Relaxed structures: Co3Ni2Si10

The amount of Au in Co3Ni2Si10 was varied, by putting it in place of one Ni atom in cells of 45 and 30 atoms. In each cell the atoms and the lattice relaxed.

Co3Ni2Si10 (R-3m), relaxed in r2SCAN:
{"group": "R-3m", "cell": {"a": 3.765, "c": 46.321}, "sites": [["Co", "3b", 0, 0, 0.5], ["Co", "6c", 0, 0, 0.0998], ["Ni", "6c", 0, 0, 0.3003], ["Si", "6c", 0, 0, 0.0514], ["Si", "6c", 0, 0, 0.15], ["Si", "6c", 0, 0, 0.2485], ["Si", "6c", 0, 0, 0.3503], ["Si", "6c", 0, 0, 0.4507]]}

Co3Ni2Si10 (R-3m), relaxed in PBEsol:
{"group": "R-3m", "cell": {"a": 3.764, "c": 46.312}, "sites": [["Co", "3b", 0, 0, 0.5], ["Co", "6c", 0, 0, 0.0998], ["Ni", "6c", 0, 0, 0.3002], ["Si", "6c", 0, 0, 0.0514], ["Si", "6c", 0, 0, 0.15], ["Si", "6c", 0, 0, 0.2485], ["Si", "6c", 0, 0, 0.3503], ["Si", "6c", 0, 0, 0.4507]]}

Au substituting for Ni in Co3Ni2Si10 (R-3m), 16.7% Au, relaxed in r2SCAN:
45
Lattice="5.6917 -3.2861 -0.0075 5.6902 3.2836 -0.0037 -1.9126 1.1043 15.5331" pbc="T T T"
Si 5.691 -1.242 0.711
Si 2.024 -1.022 0.715
Si 9.357 -1.023 0.71
Ni 3.793 -2.189 1.543
Ni 1.895 1.095 1.546
Au 5.689 1.094 1.518
Si 3.675 -0.066 2.471
Si 7.702 -0.067 2.465
Si -0.003 0.135 2.474
Si 3.789 -2.188 4.011
Si 1.892 1.097 4.015
Si 5.685 1.097 4.116
Co -0.005 0.015 4.695
Co 3.779 -0.004 4.692
Co 7.592 -0.004 4.686
Si 1.893 -1.092 5.505
Si 5.686 -1.094 5.501
Si 3.786 2.193 5.504
Si -0.008 0.007 7.033
Si 3.784 0.002 7.029
Si 7.582 0.002 7.024
Co 5.684 -1.089 7.776
Co 3.788 2.192 7.778
Co 7.577 2.191 7.776
Si 3.786 -2.187 8.53
Si 1.889 1.099 8.534
Si 5.682 1.099 8.532
Si 1.887 -1.089 10.065
Si 5.681 -1.09 10.061
Si 3.784 2.195 10.061
Co 1.891 1.104 10.86
Co 5.675 1.103 10.858
Co 9.474 1.093 10.853
Si -0.006 0.009 11.532
Si 3.783 0 11.528
Si 7.573 0.007 11.526
Si 1.885 1.102 13.092
Si 5.678 1.101 13.088
Si 9.472 1.099 13.084
Ni 0.005 0.019 13.942
Ni 3.78 -0.015 13.938
Ni 7.556 0.017 13.937
Si 3.78 2.197 14.542
Si 1.883 -1.087 14.698
Si 5.677 -1.088 14.695

Au substituting for Ni in Co3Ni2Si10 (R-3m), 16.7% Au, relaxed in PBEsol:
45
Lattice="5.694 -3.2874 -0.0077 5.6912 3.2826 -0.0038 -1.9139 1.105 15.5385" pbc="T T T"
Si 5.693 -1.241 0.708
Si 2.023 -1.024 0.712
Si 9.362 -1.026 0.707
Ni 3.794 -2.19 1.545
Ni 1.895 1.095 1.548
Au 5.69 1.094 1.522
Si 3.676 -0.065 2.474
Si 7.702 -0.068 2.468
Si -0.005 0.135 2.478
Si 3.79 -2.188 4.015
Si 1.891 1.097 4.019
Si 5.685 1.097 4.117
Co -0.007 0.015 4.705
Co 3.778 -0.003 4.701
Co 7.593 -0.005 4.695
Si 1.892 -1.091 5.51
Si 5.686 -1.095 5.507
Si 3.785 2.194 5.509
Si -0.008 0.006 7.039
Si 3.786 0.002 7.035
Si 7.584 0 7.03
Co 5.685 -1.09 7.782
Co 3.788 2.192 7.783
Co 7.578 2.19 7.782
Si 1.889 1.1 8.536
Si 5.682 1.098 8.533
Si 9.478 1.096 8.528
Si 1.889 -1.091 10.068
Si 5.684 -1.092 10.064
Si 3.786 2.193 10.064
Co 1.892 1.103 10.858
Co 5.678 1.101 10.855
Co 9.477 1.091 10.851
Si -0.006 0.009 11.534
Si 3.784 -0.001 11.53
Si 7.576 0.005 11.527
Si 1.887 1.101 13.092
Si 5.68 1.099 13.089
Si 9.476 1.097 13.085
Ni 0.006 0.018 13.939
Ni 3.783 -0.016 13.935
Ni 7.559 0.015 13.934
Si 3.781 2.196 14.55
Si 1.884 -1.087 14.701
Si 5.679 -1.089 14.697

Au substituting for Ni in Co3Ni2Si10 (R-3m), 25% Au, relaxed in r2SCAN:
30
Lattice="-3.7778 0 0 1.8889 -3.2717 0 0 2.1811 31.7755" pbc="T T T"
Si -1.889 -1.091 0.366
Au 0 -2.181 1.592
Si 0 0 2.863
Si 0 -2.181 4.501
Co 0 0 5.069
Si -1.889 -1.091 5.975
Si 0 0 7.47
Co -1.889 -1.091 8.226
Si 0 -2.181 9.008
Si -1.889 -1.091 10.522
Co 0 -2.181 11.328
Si 0 0 12.011
Si 0 -2.181 13.568
Ni 0 0 14.404
Si -1.889 -1.091 15.149
Si 0 0 16.722
Ni -1.889 -1.091 17.466
Si -1.889 1.091 18.311
Si -1.889 -1.091 19.858
Co -1.889 1.091 20.55
Si 0 0 21.343
Si -1.889 1.091 22.874
Co 0 0 23.631
Si -1.889 -1.091 24.386
Si 0 0 25.907
Co -1.889 -1.091 26.724
Si -1.889 1.091 27.413
Si -1.889 -1.091 28.941
Ni -1.889 1.091 29.87
Si 0 0 30.586

Au substituting for Ni in Co3Ni2Si10 (R-3m), 25% Au, relaxed in PBEsol:
30
Lattice="-3.7778 0 0 1.8889 -3.2717 0 0 2.1811 31.7557" pbc="T T T"
Si -1.889 -1.091 0.381
Au 0 -2.181 1.599
Si 0 0 2.853
Si 0 -2.181 4.486
Co 0 0 5.068
Si -1.889 -1.091 5.963
Si 0 0 7.458
Co -1.889 -1.091 8.218
Si 0 -2.181 8.995
Si -1.889 -1.091 10.511
Co 0 -2.181 11.315
Si 0 0 11.999
Si 0 -2.181 13.556
Ni 0 0 14.391
Si -1.889 -1.091 15.138
Si 0 0 16.71
Ni -1.889 -1.091 17.457
Si -1.889 1.091 18.3
Si -1.889 -1.091 19.848
Co -1.889 1.091 20.54
Si 0 0 21.332
Si -1.889 1.091 22.862
Co 0 0 23.619
Si -1.889 -1.091 24.374
Si 0 0 25.897
Co -1.889 -1.091 26.707
Si -1.889 1.091 27.403
Si -1.889 -1.091 28.933
Ni -1.889 1.091 29.853
Si 0 0 30.569
